Tetragonal Pt5AlGa from first principles

This crystal was modelled from Pt5AlSi (P4/mmm) by replacing Si by Ga.

Our DFT code relaxed the cell in r2SCAN, with our DFT code's soft PAW datasets, plane waves to 500 eV, Gaussian smearing of 0.1 eV. A copy was also relaxed with the hybrid HSE06 (our DFT code), PBEsol (our DFT code) and the machine-learned potential PET-OMat-S.

Computing times, on virtual CPUs of a shared AMD EPYC server
Method | k-points | One run
r2SCAN (our DFT code) | 9×9×5 | 39 s on 1 CPU
r2SCAN (GPAW) | 9×9×5 | not given
PBEsol (our DFT code) | 9×9×5 | 18 s on 1 CPU
r2SCAN+SOC (our DFT code) | 9×9×5 | 54 s on 1 CPU
MS-PBEl (VASP) | 9×9×5 | not given
HSE06 (our DFT code) | 7×7×4 | 30 s on 4 CPUs
PET-OMat-S | n/a | under 1 s on 1 CPU
One run is the wall time to compute the 7-atom cell from scratch, at fixed geometry with those k-points, plus any analysis of its bands, orbitals and charges, which differs between methods.

A machine-learned potential finds that this structure, once disturbed, distorts and gains at least 18 meV per atom. HSE06 tends to make a metal's bands too wide and its moments too large, so a GGA is often nearer to measurement. The density of states is a broadened average over interpolated bands, and can be 20% or more from the value at the Fermi level itself.

data_Pt5AlGa
_symmetry_space_group_name_H-M 'P4/mmm'
_symmetry_Int_Tables_number 123
_cell_length_a 3.915
_cell_length_b 3.915
_cell_length_c 7.122
_cell_angle_alpha 90
_cell_angle_beta 90
_cell_angle_gamma 90
loop_
_atom_site_label
_atom_site_fract_x
_atom_site_fract_y
_atom_site_fract_z
Al1 0.5 0.5 0
Ga1 0 0 0.5
Pt1 0 0 0
Pt2 0 0.5 0.2704

Property | r2SCAN | HSE06 | PBEsol | PET-OMat-S
Formation energy (eV/atom) | −0.583 | −0.683 | −0.534 | −0.546
Volume per atom (Å³) | 15.60 | 15.53 | 15.40 | 16.02
Bulk modulus (GPa) | n/a | 207 | 212 | 180
Density of states at E_F (states/eV per atom) | 0.68 | 0.53 | 0.73 | n/a
Shear modulus (GPa) | n/a | n/a | 81 | 62
Debye temperature from elasticity (K) | n/a | n/a | 298 | 263
Highest phonon at Γ (cm⁻¹) | n/a | 249 | 251 | 233

It has no band gap in r2SCAN, and the states at the Fermi level are mainly Pt d. It has none in HSE06 either.

At 0 K, PBEsol finds no imaginary vibration at the zone centre, though PET-OMat-S finds it unstable, with imaginary vibration in a supercell of 28 atoms (down to 51i cm⁻¹).